Relaxed structures: Ba3In2Sn3

The amount of Cd in Ba3In2Sn3 was varied, by putting it in place of one Sn atom (9-fold site) in cells of 32 and 16 atoms. In each cell the atoms and the lattice relaxed.

Ba3In2Sn3 (Cmcm), relaxed in PBEsol:
{"group": "Cmcm", "cell": {"a": 4.971, "b": 12.843, "c": 16.663}, "sites": [["Ba", "4c", 0, 0.1535, 0.75], ["Ba", "8f", 0, 0.4321, 0.607], ["In", "8f", 0, 0.2637, 0.0982], ["Sn", "4c", 0, 0.136, 0.25], ["Sn", "8f", 0, 0.1266, 0.5456]]}

Ba3In2Sn3 (Cmcm), relaxed in HSE12s:
{"group": "Cmcm", "cell": {"a": 5.017, "b": 13.201, "c": 16.901}, "sites": [["Ba", "4c", 0, 0.1568, 0.75], ["Ba", "8f", 0, 0.4319, 0.607], ["In", "8f", 0, 0.2613, 0.0968], ["Sn", "4c", 0, 0.1387, 0.25], ["Sn", "8f", 0, 0.1299, 0.5472]]}

Ba3In2Sn3 (Cmcm), relaxed in HSE06:
{"group": "Cmcm", "cell": {"a": 5.014, "b": 13.191, "c": 16.893}, "sites": [["Ba", "4c", 0, 0.1572, 0.75], ["Ba", "8f", 0, 0.4316, 0.607], ["In", "8f", 0, 0.2611, 0.0968], ["Sn", "4c", 0, 0.1383, 0.25], ["Sn", "8f", 0, 0.1296, 0.5474]]}

Cd substituting for Sn (9-fold site) in Ba3In2Sn3 (Cmcm), 8.33% Cd, relaxed in r2SCAN:
32
Lattice="-2.4811 6.6618 0 7.435 6.6587 0 -4.958 0.0016 -17.0267" pbc="T T T"
Sn -4.97 1.751 -16.252
Sn -2.475 8.434 -16.249
In 0 9.861 -15.369
In -2.491 3.186 -15.313
Ba -4.95 5.78 -15.278
Ba -0.018 5.766 -15.29
Cd -2.492 4.875 -12.77
Ba -2.488 8.745 -12.77
Ba 2.472 8.667 -12.77
Sn 0.009 11.503 -12.77
Ba -4.95 5.78 -10.262
Ba -0.018 5.766 -10.25
In -2.491 3.186 -10.227
In 0 9.861 -10.171
Sn -2.475 8.434 -9.291
Sn 2.465 8.409 -9.288
Sn -2.486 4.863 -7.703
Sn 2.487 4.924 -7.704
In 0.014 3.474 -6.838
In 2.466 10.117 -6.84
Ba -0.009 7.551 -6.686
Ba 4.969 7.576 -6.721
Sn 0.002 1.838 -4.255
Ba -2.476 4.572 -4.261
Ba 2.482 4.57 -4.253
Sn 2.479 8.499 -4.258
Ba 4.949 7.55 -1.827
Ba 0.011 7.577 -1.792
In -0.011 3.457 -1.674
In 2.491 10.134 -1.675
Sn 2.472 4.861 -0.811
Sn 4.964 11.584 -0.809

Cd substituting for Sn (9-fold site) in Ba3In2Sn3 (Cmcm), 8.33% Cd, relaxed in PBEsol:
32
Lattice="-2.4728 6.4334 0 7.4187 6.4335 0 -4.9458 -0.0001 -16.7483" pbc="T T T"
Sn -4.951 1.634 -16.02
Sn -2.47 8.09 -16.015
In -2.48 3.027 -15.061
In 0.003 9.475 -15.108
Ba -4.939 5.572 -14.998
Ba -0.014 5.559 -15.008
Cd -2.481 4.67 -12.561
Ba 2.468 8.344 -12.561
Ba -2.474 8.407 -12.561
Sn 0.013 11.108 -12.561
In -2.48 3.027 -10.061
Ba -4.939 5.572 -10.124
Ba -0.014 5.559 -10.115
In 0.003 9.475 -10.014
Sn -2.47 8.09 -9.108
Sn 2.468 8.068 -9.102
Sn -2.477 4.758 -7.61
Sn 2.479 4.816 -7.614
In 0.012 3.405 -6.712
In 2.464 9.827 -6.715
Ba -0.006 7.3 -6.566
Ba 4.958 7.321 -6.594
Sn 0.001 1.768 -4.183
Ba -2.47 4.467 -4.191
Ba 2.476 4.467 -4.183
Sn 2.474 8.202 -4.191
Ba 0.012 7.321 -1.78
Ba 4.939 7.301 -1.808
In -0.009 3.393 -1.659
In 2.485 9.838 -1.662
Sn 2.469 4.758 -0.764
Sn 4.952 11.249 -0.76

Cd substituting for Sn (9-fold site) in Ba3In2Sn3 (Cmcm), 16.7% Cd, relaxed in r2SCAN:
16
Lattice="-4.9528 0 0 2.4764 6.6507 0 0 0 -17.1057" pbc="T T T"
Sn 0 1.756 -16.374
In -2.476 3.171 -15.406
Ba 0 5.771 -15.396
Ba 0 2.06 -12.829
Cd -2.476 4.872 -12.829
In -2.476 3.171 -10.253
Ba 0 5.771 -10.262
Sn 0 1.756 -9.285
Sn -2.476 4.867 -7.747
In 0 3.465 -6.851
Ba -2.476 0.896 -6.737
Sn 0 1.846 -4.276
Ba -2.476 4.576 -4.276
Ba -2.476 0.896 -1.816
In 0 3.465 -1.702
Sn -2.476 4.867 -0.806

Cd substituting for Sn (9-fold site) in Ba3In2Sn3 (Cmcm), 16.7% Cd, relaxed in PBEsol:
16
Lattice="-4.9322 0 0 2.4661 6.4376 0 0 0 -16.8092" pbc="T T T"
Sn 0 1.649 -16.112
In -2.466 3.029 -15.131
Ba 0 5.573 -15.094
Ba 0 1.951 -12.607
Cd -2.466 4.666 -12.607
In -2.466 3.029 -10.083
Ba 0 5.573 -10.12
Sn 0 1.649 -9.102
Sn -2.466 4.782 -7.645
In 0 3.405 -6.723
Ba -2.466 0.872 -6.605
Sn 0 1.778 -4.202
Ba -2.466 4.485 -4.202
Ba -2.466 0.872 -1.8
In 0 3.405 -1.682
Sn -2.466 4.782 -0.76

Cd substituting for Sn (9-fold site) in Ba3In2Sn3 (Cmcm), 16.7% Cd, relaxed in HSE12s:
16
Lattice="-4.9608 0 0 2.4804 6.6509 0 0 0 -17.1079" pbc="T T T"
Sn 0 1.747 -16.388
In -2.48 3.158 -15.43
Ba 0 5.764 -15.417
Ba 0 2.04 -12.831
Cd -2.48 4.842 -12.831
In -2.48 3.158 -10.232
Ba 0 5.764 -10.245
Sn 0 1.747 -9.274
Sn -2.48 4.878 -7.744
In 0 3.475 -6.855
Ba -2.48 0.912 -6.721
Sn 0 1.874 -4.277
Ba -2.48 4.586 -4.277
Ba -2.48 0.912 -1.833
In 0 3.475 -1.699
Sn -2.48 4.878 -0.81

Cd substituting for Sn (9-fold site) in Ba3In2Sn3 (Cmcm), 16.7% Cd, relaxed in HSE06:
16
Lattice="-4.9573 0 0 2.4786 6.6437 0 0 0 -17.0937" pbc="T T T"
Sn 0 1.741 -16.373
In -2.479 3.157 -15.414
Ba 0 5.753 -15.401
Ba 0 2.041 -12.82
Cd -2.479 4.847 -12.82
In -2.479 3.157 -10.227
Ba 0 5.753 -10.24
Sn 0 1.741 -9.268
Sn -2.479 4.876 -7.738
In 0 3.469 -6.851
Ba -2.479 0.914 -6.719
Sn 0 1.866 -4.273
Ba -2.479 4.575 -4.273
Ba -2.479 0.914 -1.828
In 0 3.469 -1.696
Sn -2.479 4.876 -0.809
